Computed properties of Ta2Nb2SiC2 (R3m)

The starting structure is that of Ta4C3 (R3m), with 1/2 of the Ta replaced by Nb and 1/3 of the C replaced by Si in one ordered arrangement.

Method
We optimised the atoms and lattice with plane-wave r2SCAN in VASP, keeping the symmetry. For comparison we relaxed it with the machine-learned potential PET-OMat-S.

Computing times, on virtual CPUs of a shared Intel Xeon server
Method | k-points | One run
r2SCAN (VASP) | 13×13×13 | 2.9 min on 8 CPUs
MS2 (VASP) | 13×13×13 | 7.3 min on 4 CPUs
PET-OMat-S | n/a | under 1 s on 1 CPU
One run is the wall time to compute the 7-atom cell from scratch, at fixed geometry with those k-points, plus any analysis of its bands, orbitals and charges, which differs between methods.

A machine-learned potential finds that this structure, once disturbed, distorts and gains at least 20 meV per atom. The formation energy's elemental references include diamond-cubic C. The density of states is a broadened average over interpolated bands, and can be 20% or more from the value at the Fermi level itself.

Structure
The crystal is trigonal (R3m). Its primitive cell in extended XYZ format, in Å:
7
Lattice="-3.1157 0 0 -1.5578 2.6983 0 1.5578 -0.8994 -11.6869" pbc="T T T"
C -1.558 0.899 -5.409
C 0 0 -0.44
Si -3.116 1.799 -8.726
Nb -1.558 0.899 -1.675
Nb 0 0 -6.624
Ta -1.558 0.899 -10.87
Ta -3.116 1.799 -4.18

Stability
At 0 K, PET-OMat-S finds it unstable, with imaginary vibration in a supercell of 28 atoms (down to 171i cm⁻¹).

Properties
Property | Method and value
Formation energy (eV/atom) | r2SCAN gives −0.487, PET-OMat-S gives −0.439
Volume per atom (Å³) | r2SCAN gives 14.04, PET-OMat-S gives 14.17
Density of states at E_F (states/eV per atom) | r2SCAN gives 0.59

It has no band gap in r2SCAN, and the states at the Fermi level are mainly Nb d and Ta d.